Relaxed structures: PbI2

In PbI2, every Pb atom was replaced by Ge, Sr or Sn. Each began in the structure of PbI2, and the atoms and the lattice relaxed within its symmetry.

PbI2 (R-3m), relaxed in r2SCAN+rVV10 (VASP):
{"group": "R-3m", "cell": {"a": 4.568, "c": 21.323}, "sites": [["I", "6c", 0, 0, 0.2451], ["Pb", "3a", 0, 0, 0]]}

PbI2 (R-3m), relaxed in LDA (GPAW):
{"group": "R-3m", "cell": {"a": 4.462, "c": 20.615}, "sites": [["I", "6c", 0, 0, 0.2429], ["Pb", "3a", 0, 0, 0]]}

GeI2 (R-3m), relaxed in r2SCAN+rVV10 (VASP):
{"group": "R-3m", "cell": {"a": 4.221, "c": 20.866}, "sites": [["Ge", "3a", 0, 0, 0], ["I", "6c", 0, 0, 0.2494]]}

GeI2 (R-3m), relaxed in LDA (GPAW):
{"group": "R-3m", "cell": {"a": 4.142, "c": 20.212}, "sites": [["Ge", "3a", 0, 0, 0], ["I", "6c", 0, 0, 0.2477]]}

SrI2 (R-3m), relaxed in r2SCAN+rVV10 (VASP):
{"group": "R-3m", "cell": {"a": 4.772, "c": 20.856}, "sites": [["I", "6c", 0, 0, 0.2472], ["Sr", "3a", 0, 0, 0]]}

SrI2 (R-3m), relaxed in rev-vdW-DF2 (VASP):
{"group": "R-3m", "cell": {"a": 4.754, "c": 20.813}, "sites": [["I", "6c", 0, 0, 0.2466], ["Sr", "3a", 0, 0, 0]]}

SrI2 (R-3m), relaxed in LDA (GPAW):
{"group": "R-3m", "cell": {"a": 4.666, "c": 20.058}, "sites": [["I", "6c", 0, 0, 0.2453], ["Sr", "3a", 0, 0, 0]]}

SnI2 (R-3m), relaxed in r2SCAN+rVV10 (VASP) (doubtful: two programs disagree under rev-vdW-DF2):
{"group": "R-3m", "cell": {"a": 4.479, "c": 21.277}, "sites": [["I", "6c", 0, 0, 0.2457], ["Sn", "3a", 0, 0, 0]]}

SnI2 (R-3m), relaxed in rev-vdW-DF2 (VASP) (doubtful: two programs disagree under rev-vdW-DF2):
{"group": "R-3m", "cell": {"a": 4.484, "c": 21.218}, "sites": [["I", "6c", 0, 0, 0.2446], ["Sn", "3a", 0, 0, 0]]}

SnI2 (R-3m), relaxed in LDA (GPAW):
{"group": "R-3m", "cell": {"a": 4.385, "c": 20.551}, "sites": [["I", "6c", 0, 0, 0.2436], ["Sn", "3a", 0, 0, 0]]}

SnI2 (R-3m), held on the lattice of PbI2, relaxed in r2SCAN+rVV10 (VASP):
{"group": "R-3m", "cell": {"a": 4.568, "c": 21.317}, "sites": [["I", "6c", 0, 0, 0.2478], ["Sn", "3a", 0, 0, 0]]}

SnI2 (R-3m), held on the lattice of PbI2, relaxed in rev-vdW-DF2 (VASP):
{"group": "R-3m", "cell": {"a": 4.564, "c": 21.282}, "sites": [["I", "6c", 0, 0, 0.2465], ["Sn", "3a", 0, 0, 0]]}

SnI2 (R-3m), held on the lattice of PbI2, relaxed in LDA (GPAW):
{"group": "R-3m", "cell": {"a": 4.462, "c": 20.617}, "sites": [["I", "6c", 0, 0, 0.2455], ["Sn", "3a", 0, 0, 0]]}
